Relaxed structures: Hf2PtS6

In Hf2PtS6, one S atom in 24 (site 3 of 3) was replaced by P, As or I. All runs used one cell of 36 atoms, in which the atoms and the lattice relaxed.

Hf2PtS6 (P-3m1), relaxed in r2SCAN+D3(BJ) (our DFT code):
{"group": "P-3m1", "cell": {"a": 3.596, "c": 16.978}, "sites": [["Hf", "2c", 0, 0, 0.3263], ["Pt", "1a", 0, 0, 0], ["S", "2d", "1/3", "2/3", 0.2408], ["S", "2d", "1/3", "2/3", 0.5883], ["S", "2d", "1/3", "2/3", 0.9293]]}

Hf2PtS6 (P-3m1), relaxed in rVV10 (our DFT code):
{"group": "P-3m1", "cell": {"a": 3.646, "c": 16.899}, "sites": [["Hf", "2c", 0, 0, 0.3265], ["Pt", "1a", 0, 0, 0], ["S", "2d", "1/3", "2/3", 0.0728], ["S", "2d", "1/3", "2/3", 0.4131], ["S", "2d", "1/3", "2/3", 0.7603]]}

Hf2PtS6 (P-3m1), relaxed in optPBE-vdW (VASP):
{"group": "P-3m1", "cell": {"a": 3.631, "c": 17.406}, "sites": [["Hf", "2c", 0, 0, 0.3271], ["Pt", "1a", 0, 0, 0], ["S", "2d", "1/3", "2/3", 0.0704], ["S", "2d", "1/3", "2/3", 0.4111], ["S", "2d", "1/3", "2/3", 0.7569]]}

Hf2PtS6 (P-3m1), relaxed in r2SCAN+rVV10 (our DFT code):
{"group": "P-3m1", "cell": {"a": 3.597, "c": 17.006}, "sites": [["Hf", "2c", 0, 0, 0.3265], ["Pt", "1a", 0, 0, 0], ["S", "2d", "1/3", "2/3", 0.241], ["S", "2d", "1/3", "2/3", 0.5881], ["S", "2d", "1/3", "2/3", 0.9293]]}

Hf2PtS6 (P-3m1), relaxed in HSE06+D3(BJ) (our DFT code):
{"group": "P-3m1", "cell": {"a": 3.564, "c": 16.331}, "sites": [["Hf", "2c", 0, 0, 0.3256], ["Pt", "1a", 0, 0, 0], ["S", "2d", "1/3", "2/3", 0.2362], ["S", "2d", "1/3", "2/3", 0.5852], ["S", "2d", "1/3", "2/3", 0.9273]]}

P substituting for S (site 3 of 3) in Hf2PtS6 (P-3m1), 1 in 24, relaxed in r2SCAN+D3(BJ) (our DFT code):
{"group": "P3m1", "cell": {"a": 7.197, "c": 16.677}, "sites": [["Hf", "1c", "2/3", "1/3", 0.3282], ["Hf", "1c", "2/3", "1/3", 0.6753], ["Hf", "3d", 0.165, 0.3301, 0.6751], ["Hf", "3d", 0.1667, 0.3334, 0.3271], ["P", "1a", 0, 0, 0.5857], ["Pt", "1c", "2/3", "1/3", 0.9968], ["Pt", "3d", 0.1666, 0.3333, 0.997], ["S", "1a", 0, 0, 0.2399], ["S", "1a", 0, 0, 0.9255], ["S", "1b", "1/3", "2/3", 0.0691], ["S", "1b", "1/3", "2/3", 0.4137], ["S", "1b", "1/3", "2/3", 0.7628], ["S", "3d", 0.0002, 0.5001, 0.9253], ["S", "3d", 0.332, 0.166, 0.4143], ["S", "3d", 0.3336, 0.1668, 0.069], ["S", "3d", 0.3343, 0.1672, 0.7636], ["S", "3d", 0.5005, 0.001, 0.2404], ["S", "3d", 0.5008, 0.0015, 0.5892]]}

P substituting for S (site 3 of 3) in Hf2PtS6 (P-3m1), 1 in 24, relaxed in rVV10 (our DFT code):
{"group": "P3m1", "cell": {"a": 7.298, "c": 16.672}, "sites": [["Hf", "1c", "2/3", "1/3", 0.3281], ["Hf", "1c", "2/3", "1/3", 0.6749], ["Hf", "3d", 0.1647, 0.3294, 0.6747], ["Hf", "3d", 0.1667, 0.3334, 0.3268], ["P", "1a", 0, 0, 0.5845], ["Pt", "1c", "2/3", "1/3", 0.9974], ["Pt", "3d", 0.1666, 0.3333, 0.9975], ["S", "1a", 0, 0, 0.2387], ["S", "1a", 0, 0, 0.9243], ["S", "1b", "1/3", "2/3", 0.0714], ["S", "1b", "1/3", "2/3", 0.4143], ["S", "1b", "1/3", "2/3", 0.7634], ["S", "3d", 0.0002, 0.5001, 0.9241], ["S", "3d", 0.3318, 0.1659, 0.4149], ["S", "3d", 0.3336, 0.1668, 0.0714], ["S", "3d", 0.3346, 0.1673, 0.7643], ["S", "3d", 0.5005, 0.0011, 0.2392], ["S", "3d", 0.5007, 0.0015, 0.588]]}

P substituting for S (site 3 of 3) in Hf2PtS6 (P-3m1), 1 in 24, relaxed in optPBE-vdW (VASP):
{"group": "P3m1", "cell": {"a": 7.268, "c": 17.111}, "sites": [["Hf", "1c", "2/3", "1/3", 0.3289], ["Hf", "1c", "2/3", "1/3", 0.6748], ["Hf", "3d", 0.1651, 0.3302, 0.6745], ["Hf", "3d", 0.1667, 0.3334, 0.328], ["P", "1a", 0, 0, 0.5866], ["Pt", "1c", "2/3", "1/3", 0.9966], ["Pt", "3d", 0.1666, 0.3333, 0.9967], ["S", "1a", 0, 0, 0.2424], ["S", "1a", 0, 0, 0.9257], ["S", "1b", "1/3", "2/3", 0.0684], ["S", "1b", "1/3", "2/3", 0.4131], ["S", "1b", "1/3", "2/3", 0.7608], ["S", "3d", 0.0001, 0.5001, 0.9255], ["S", "3d", 0.3322, 0.1661, 0.4135], ["S", "3d", 0.3335, 0.1668, 0.0684], ["S", "3d", 0.3343, 0.1671, 0.7614], ["S", "3d", 0.5004, 0.0008, 0.2428], ["S", "3d", 0.5008, 0.0015, 0.5901]]}

P substituting for S (site 3 of 3) in Hf2PtS6 (P-3m1), 1 in 24, relaxed in r2SCAN+rVV10 (our DFT code):
{"group": "P3m1", "cell": {"a": 7.199, "c": 16.713}, "sites": [["Hf", "1c", "2/3", "1/3", 0.3283], ["Hf", "1c", "2/3", "1/3", 0.6753], ["Hf", "3d", 0.165, 0.3301, 0.6751], ["Hf", "3d", 0.1667, 0.3334, 0.3273], ["P", "1a", 0, 0, 0.5858], ["Pt", "1c", "2/3", "1/3", 0.9967], ["Pt", "3d", 0.1666, 0.3333, 0.9968], ["S", "1a", 0, 0, 0.2402], ["S", "1a", 0, 0, 0.9254], ["S", "1b", "1/3", "2/3", 0.0689], ["S", "1b", "1/3", "2/3", 0.4138], ["S", "1b", "1/3", "2/3", 0.7628], ["S", "3d", 0.0002, 0.5001, 0.9252], ["S", "3d", 0.332, 0.166, 0.4143], ["S", "3d", 0.3335, 0.1668, 0.0689], ["S", "3d", 0.3343, 0.1672, 0.7635], ["S", "3d", 0.5005, 0.0009, 0.2406], ["S", "3d", 0.5008, 0.0015, 0.5892]]}

As substituting for S (site 3 of 3) in Hf2PtS6 (P-3m1), 1 in 24, relaxed in r2SCAN+D3(BJ) (our DFT code):
{"group": "P3m1", "cell": {"a": 7.202, "c": 16.738}, "sites": [["As", "1a", 0, 0, 0.5794], ["Hf", "1c", "2/3", "1/3", 0.3277], ["Hf", "1c", "2/3", "1/3", 0.6757], ["Hf", "3d", 0.1666, 0.3332, 0.6764], ["Hf", "3d", 0.1668, 0.3335, 0.3264], ["Pt", "1c", "2/3", "1/3", 0.9974], ["Pt", "3d", 0.1666, 0.3333, 0.9975], ["S", "1a", 0, 0, 0.2397], ["S", "1a", 0, 0, 0.9263], ["S", "1b", "1/3", "2/3", 0.0692], ["S", "1b", "1/3", "2/3", 0.4128], ["S", "1b", "1/3", "2/3", 0.7638], ["S", "3d", 0, 0.5, 0.9262], ["S", "3d", 0.3318, 0.1659, 0.4133], ["S", "3d", 0.3335, 0.1668, 0.0692], ["S", "3d", 0.3337, 0.1668, 0.7634], ["S", "3d", 0.5006, 0.0012, 0.5901], ["S", "3d", 0.5006, 0.0012, 0.2402]]}

As substituting for S (site 3 of 3) in Hf2PtS6 (P-3m1), 1 in 24, relaxed in rVV10 (our DFT code):
{"group": "P3m1", "cell": {"a": 7.303, "c": 16.737}, "sites": [["As", "1a", 0, 0, 0.5774], ["Hf", "1c", "2/3", "1/3", 0.3277], ["Hf", "1c", "2/3", "1/3", 0.6754], ["Hf", "3d", 0.1665, 0.333, 0.6764], ["Hf", "3d", 0.1668, 0.3337, 0.3259], ["Pt", "1c", "2/3", "1/3", 0.998], ["Pt", "3d", 0.1666, 0.3333, 0.9981], ["S", "1a", 0, 0, 0.2383], ["S", "1a", 0, 0, 0.9251], ["S", "1b", "1/3", "2/3", 0.0716], ["S", "1b", "1/3", "2/3", 0.4132], ["S", "1b", "1/3", "2/3", 0.7646], ["S", "3d", 0, 0.5, 0.9249], ["S", "3d", 0.3315, 0.1657, 0.4138], ["S", "3d", 0.3335, 0.1668, 0.0716], ["S", "3d", 0.3338, 0.1669, 0.7643], ["S", "3d", 0.5006, 0.0011, 0.5891], ["S", "3d", 0.5007, 0.0015, 0.2389]]}

As substituting for S (site 3 of 3) in Hf2PtS6 (P-3m1), 1 in 24, relaxed in optPBE-vdW (VASP):
{"group": "P3m1", "cell": {"a": 7.263, "c": 17.317}, "sites": [["As", "1a", 0, 0, 0.5779], ["Hf", "1c", "2/3", "1/3", 0.3277], ["Hf", "1c", "2/3", "1/3", 0.6743], ["Hf", "3d", 0.1666, 0.3332, 0.6758], ["Hf", "3d", 0.1668, 0.3335, 0.3267], ["Pt", "1c", "2/3", "1/3", 0.9986], ["Pt", "3d", 0.1667, 0.3333, 0.9987], ["S", "1a", 0, 0, 0.2423], ["S", "1a", 0, 0, 0.9282], ["S", "1b", "1/3", "2/3", 0.0695], ["S", "1b", "1/3", "2/3", 0.4111], ["S", "1b", "1/3", "2/3", 0.7606], ["S", "3d", 0, 0.5, 0.9281], ["S", "3d", 0.3324, 0.1662, 0.4114], ["S", "3d", 0.3334, 0.1667, 0.0695], ["S", "3d", 0.3344, 0.1672, 0.7601], ["S", "3d", 0.5003, 0.0006, 0.5906], ["S", "3d", 0.5004, 0.0008, 0.2425]]}

As substituting for S (site 3 of 3) in Hf2PtS6 (P-3m1), 1 in 24, relaxed in r2SCAN+rVV10 (our DFT code):
{"group": "P3m1", "cell": {"a": 7.204, "c": 16.772}, "sites": [["As", "1a", 0, 0, 0.5793], ["Hf", "1c", "2/3", "1/3", 0.3278], ["Hf", "1c", "2/3", "1/3", 0.6757], ["Hf", "3d", 0.1666, 0.3333, 0.6763], ["Hf", "3d", 0.1668, 0.3335, 0.3266], ["Pt", "1c", "2/3", "1/3", 0.9973], ["Pt", "3d", 0.1666, 0.3333, 0.9974], ["S", "1a", 0, 0, 0.2399], ["S", "1a", 0, 0, 0.9263], ["S", "1b", "1/3", "2/3", 0.0692], ["S", "1b", "1/3", "2/3", 0.4129], ["S", "1b", "1/3", "2/3", 0.7636], ["S", "3d", 0, 0.5, 0.9261], ["S", "3d", 0.3318, 0.1659, 0.4134], ["S", "3d", 0.3335, 0.1668, 0.0691], ["S", "3d", 0.3336, 0.1668, 0.7633], ["S", "3d", 0.5006, 0.0011, 0.2404], ["S", "3d", 0.5006, 0.0013, 0.59]]}

As substituting for S (site 3 of 3) in Hf2PtS6 (P-3m1), 1 in 24, relaxed in HSE06+D3(BJ) (our DFT code):
{"group": "P3m1", "cell": {"a": 7.121, "c": 16.253}, "sites": [["As", "1a", 0, 0, 0.575], ["Hf", "1c", "2/3", "1/3", 0.3267], ["Hf", "1c", "2/3", "1/3", 0.6756], ["Hf", "3d", 0.1667, 0.3335, 0.6771], ["Hf", "3d", 0.1668, 0.3336, 0.3252], ["Pt", "1c", "2/3", "1/3", 0.9985], ["Pt", "3d", 0.1667, 0.3333, 0.9985], ["S", "1a", 0, 0, 0.2354], ["S", "1a", 0, 0, 0.9257], ["S", "1b", "1/3", "2/3", 0.0717], ["S", "1b", "1/3", "2/3", 0.415], ["S", "1b", "1/3", "2/3", 0.7673], ["S", "3d", 0.3316, 0.1658, 0.4155], ["S", "3d", 0.3334, 0.1667, 0.0717], ["S", "3d", 0.3348, 0.1674, 0.7668], ["S", "3d", 0.5, 0, 0.9256], ["S", "3d", 0.5003, 0.0006, 0.5866], ["S", "3d", 0.5007, 0.0013, 0.2359]]}

I substituting for S (site 3 of 3) in Hf2PtS6 (P-3m1), 1 in 24, spin-polarized, relaxed in r2SCAN+D3(BJ) (our DFT code):
{"group": "P3m1", "cell": {"a": 7.194, "c": 17.322}, "sites": [["Hf", "1c", "2/3", "1/3", 0.3187], ["Hf", "1c", "2/3", "1/3", 0.6802], ["Hf", "3d", 0.1669, 0.3338, 0.3203], ["Hf", "3d", 0.1727, 0.3455, 0.6836], ["I", "1a", 0, 0, 0.5691], ["Pt", "1c", "2/3", "1/3", 0.0007], ["Pt", "3d", 0.1666, 0.3332, 0.0006], ["S", "1a", 0, 0, 0.2369], ["S", "1a", 0, 0, 0.9312], ["S", "1b", "1/3", "2/3", 0.0698], ["S", "1b", "1/3", "2/3", 0.4047], ["S", "1b", "1/3", "2/3", 0.7699], ["S", "3d", 0.0011, 0.5006, 0.236], ["S", "3d", 0.0023, 0.5012, 0.597], ["S", "3d", 0.3302, 0.1651, 0.7637], ["S", "3d", 0.3331, 0.1665, 0.0699], ["S", "3d", 0.3355, 0.1677, 0.4039], ["S", "3d", 0.5002, 0.0004, 0.9314]]}

I substituting for S (site 3 of 3) in Hf2PtS6 (P-3m1), 1 in 24, spin-polarized, relaxed in rVV10 (our DFT code):
{"group": "P3m1", "cell": {"a": 7.297, "c": 17.241}, "sites": [["Hf", "1c", "2/3", "1/3", 0.3187], ["Hf", "1c", "2/3", "1/3", 0.6794], ["Hf", "3d", 0.1669, 0.3339, 0.3206], ["Hf", "3d", 0.173, 0.346, 0.6836], ["I", "1a", 0, 0, 0.5673], ["Pt", "1c", "2/3", "1/3", 0.0009], ["Pt", "3d", 0.1666, 0.3332, 0.0007], ["S", "1a", 0, 0, 0.236], ["S", "1a", 0, 0, 0.9293], ["S", "1b", "1/3", "2/3", 0.0719], ["S", "1b", "1/3", "2/3", 0.4064], ["S", "1b", "1/3", "2/3", 0.7713], ["S", "3d", 0.0013, 0.5007, 0.235], ["S", "3d", 0.0026, 0.5013, 0.5953], ["S", "3d", 0.3303, 0.1651, 0.7645], ["S", "3d", 0.333, 0.1665, 0.072], ["S", "3d", 0.336, 0.168, 0.4052], ["S", "3d", 0.5002, 0.0005, 0.9295]]}

I substituting for S (site 3 of 3) in Hf2PtS6 (P-3m1), 1 in 24, spin-polarized, relaxed in optPBE-vdW (VASP):
{"group": "P3m1", "cell": {"a": 7.266, "c": 17.742}, "sites": [["Hf", "1c", "2/3", "1/3", 0.3198], ["Hf", "1c", "2/3", "1/3", 0.6791], ["Hf", "3d", 0.1669, 0.3338, 0.3213], ["Hf", "3d", 0.173, 0.346, 0.6826], ["I", "1a", 0, 0, 0.5694], ["Pt", "1c", "2/3", "1/3", 0.0007], ["Pt", "3d", 0.1666, 0.3333, 0.0006], ["S", "1a", 0, 0, 0.2392], ["S", "1a", 0, 0, 0.9316], ["S", "1b", "1/3", "2/3", 0.0696], ["S", "1b", "1/3", "2/3", 0.4043], ["S", "1b", "1/3", "2/3", 0.7677], ["S", "3d", 0.001, 0.5005, 0.2384], ["S", "3d", 0.0024, 0.5012, 0.5973], ["S", "3d", 0.3301, 0.1651, 0.7612], ["S", "3d", 0.3331, 0.1666, 0.0696], ["S", "3d", 0.3353, 0.1677, 0.4035], ["S", "3d", 0.5002, 0.0003, 0.9317]]}

I substituting for S (site 3 of 3) in Hf2PtS6 (P-3m1), 1 in 24, spin-polarized, relaxed in r2SCAN+rVV10 (our DFT code):
{"group": "P3m1", "cell": {"a": 7.197, "c": 17.352}, "sites": [["Hf", "1c", "2/3", "1/3", 0.3189], ["Hf", "1c", "2/3", "1/3", 0.6799], ["Hf", "3d", 0.1669, 0.3338, 0.3205], ["Hf", "3d", 0.1727, 0.3455, 0.6834], ["I", "1a", 0, 0, 0.5691], ["Pt", "1c", "2/3", "1/3", 0.0007], ["Pt", "3d", 0.1666, 0.3332, 0.0005], ["S", "1a", 0, 0, 0.2371], ["S", "1a", 0, 0, 0.9312], ["S", "1b", "1/3", "2/3", 0.0698], ["S", "1b", "1/3", "2/3", 0.4049], ["S", "1b", "1/3", "2/3", 0.7697], ["S", "3d", 0.0011, 0.5006, 0.2363], ["S", "3d", 0.0023, 0.5012, 0.5968], ["S", "3d", 0.3302, 0.1651, 0.7634], ["S", "3d", 0.3331, 0.1665, 0.0699], ["S", "3d", 0.3355, 0.1677, 0.404], ["S", "3d", 0.5002, 0.0004, 0.9313]]}

I substituting for S (site 3 of 3) in Hf2PtS6 (P-3m1), 1 in 24, spin-polarized, relaxed in HSE06+D3(BJ) (our DFT code):
{"group": "P3m1", "cell": {"a": 7.124, "c": 16.631}, "sites": [["Hf", "1c", "2/3", "1/3", 0.3178], ["Hf", "1c", "2/3", "1/3", 0.6797], ["Hf", "3d", 0.167, 0.3339, 0.3204], ["Hf", "3d", 0.1724, 0.3448, 0.684], ["I", "1a", 0, 0, 0.5666], ["Pt", "1c", "2/3", "1/3", 0.0007], ["Pt", "3d", 0.1666, 0.3332, 0.0004], ["S", "1a", 0, 0, 0.2331], ["S", "1a", 0, 0, 0.929], ["S", "1b", "1/3", "2/3", 0.0717], ["S", "1b", "1/3", "2/3", 0.4091], ["S", "1b", "1/3", "2/3", 0.7742], ["S", "3d", 0.0019, 0.5009, 0.2319], ["S", "3d", 0.003, 0.5015, 0.5927], ["S", "3d", 0.3312, 0.1656, 0.768], ["S", "3d", 0.333, 0.1665, 0.0718], ["S", "3d", 0.3368, 0.1684, 0.4076], ["S", "3d", 0.5003, 0.0005, 0.9291]]}
